Pt2Ru2GeSi3 (Pm)

Pt2Ru2GeSi3 was modelled from Pt2Ni2GeSi3 (Pm; itself made from PtSi by substitution) by replacing Ni by Ru.

Method
We optimised the atoms and lattice with plane-wave PBE in VASP, keeping the symmetry. For comparison we relaxed it with the machine-learned potential MACE-MPA-0.

Computing times, on virtual CPUs of a shared server
Method | k-points | One run
PBE (VASP) | 7×11×6 | 3.2 min on 4 CPUs
SCAN (VASP) | 7×11×6 | 12 min on 8 CPUs
MACE-MPA-0 | n/a | 1.4 s on 1 CPU
One run is the wall time to compute the 8-atom cell from scratch, at fixed geometry with those k-points, plus any analysis of its bands, orbitals and charges, which differs between methods.

The density of states is a broadened average over interpolated bands, and can be 20% or more from the value at the Fermi level itself. The orbitals' densities at the program's own Fermi level add up to more than the PBE density of states. Two such values in three are over 10% too low, and some by half.

Properties
Property | Method and value
Formation energy (eV/atom) | PBE gives −0.592, MACE-MPA-0 gives −0.588
Volume per atom (Å³) | PBE gives 14.76, MACE-MPA-0 gives 14.90
Bulk modulus (GPa) | MACE-MPA-0 gives 173
Density of states at E_F (states/eV per atom) | PBE gives 0.11

It has no band gap in PBE, and the states at the Fermi level are mainly Ru d and Pt d.

Stability
At 0 K, MACE-MPA-0 finds no imaginary vibration in a supercell of 16 atoms.

Structure
{"space_group": "Pm (No. 6)", "abc_angstrom": [5.712, 3.208, 6.442], "angles": [90, 90.21, 90], "sites": [["Si", "1b", 0.3069, 0.5, 0.076], ["Si", "1a", 0.182, 0, 0.5502], ["Si", "1b", 0.8109, 0.5, 0.4295], ["Ru", "1a", 0.5013, 0, 0.3043], ["Ru", "1a", 0.0056, 0, 0.2047], ["Ge", "1a", 0.6799, 0, 0.9499], ["Pt", "1b", 0.5011, 0.5, 0.692], ["Pt", "1b", 0.0125, 0.5, 0.7933]]}